Magnetic moments of Sr2VO3F (P4/nmm)

The starting structure is that of Sr2FeO3F (P4/nmm), with Fe replaced by V.

Method
VASP relaxed the atoms and the lattice in PBE+U, with PBE PAW potentials (O, F, V_pv, Sr_sv), a 520 eV cutoff, Gaussian smearing of 0.05 eV, U = 3.25 eV on V d and 6×6×2 k-points along the computed cell's own vectors. r2SCAN was run once at that geometry, with no U, from the same starting spins. The spins are collinear and spin–orbit coupling is left out, so no moment has an orbital part. An atom's moment is the part within a sphere round it, so the atoms' moments needn't add up to the cell's. In a test, such moments on V to Ni lay typically 0.2 to 0.4 μB from measured ordered moments. In a test, a search of spin orders like the one below ended with antiparallel spins for three in four known antiferromagnets, and with parallel ones for seven in eight ferromagnets.

Computing times, on virtual CPUs of a shared server
Method | k-points | Work | Runs | Total CPU time
PBE+U (VASP) | 6×6×2 | 1 cell of 14 atoms, relaxed | 8 | 5.2 h
r2SCAN (VASP) | 6×6×2 | 1 cell of 14 atoms, fixed geometry | 1 | 42 min
A total includes any relaxation, mostly from another method's geometry, and further runs for band edges, spin states, other properties or references, whose cells and meshes can differ.

The PBE+U formation energy is against the pure elements, each relaxed by the same method but with no U on V. It includes the fitted corrections of Wang et al. (2021) that the Materials Project uses: −0.687 eV for each O, −0.462 eV for each F and −1.700 eV for each V. In a test on known compounds, such values lay typically 0.05 eV per atom from measured enthalpies, and over 0.18 in one case of ten. It doesn't show whether the crystal is stable against other compounds.

Structure
The crystal is tetragonal (P4/nmm). Its 14-atom cell in extended XYZ format, in Å:
14
Lattice="3.9487 0 0 0 3.9487 0 0 0 13.1579" pbc="T T T"
O 0 0 3.397
O 0 0 9.761
O 1.974 1.974 3.397
O 1.974 1.974 9.761
O 1.974 0 1.111
O 0 1.974 12.047
F 1.974 0 5.672
F 0 1.974 7.485
V 1.974 0 3.128
V 0 1.974 10.029
Sr 0 1.974 1.313
Sr 1.974 0 11.844
Sr 0 1.974 4.967
Sr 1.974 0 8.191

Spin moments in μB, in the same order of atoms:
PBE+U: −0.01 −0.01 −0.01 −0.01 0.02 0.02 0.00 0.00 1.86 1.86 0.00 0.00 0.00 0.00
r2SCAN: −0.02 −0.02 −0.02 −0.02 0.03 0.03 0.00 0.00 1.83 1.83 0.01 0.01 0.00 0.00

Results
Property | Method and value
Net spin moment of the 14-atom cell | PBE+U gives 4.00 μB, r2SCAN gives 4.00 μB
Formation energy | PBE+U gives −3.158 eV/atom
Volume | PBE+U gives 14.65 Å³ per atom

In PBE+U the state given has parallel spins, and a gap at the computed k-points. Its spins started with sizes of 3 μB on V. The crystal was first relaxed from a start with parallel spins, and two other patterns of signs were then tried at that geometry. The first state is the one given. The nearest other had antiparallel spins that cancel, and lay within 1 meV per atom of V of it, above or below. So small a difference leaves the true order open. The relaxation kept the symmetry of the atoms and their starting spins. Any distortions of under 0.02 Å were then averaged out.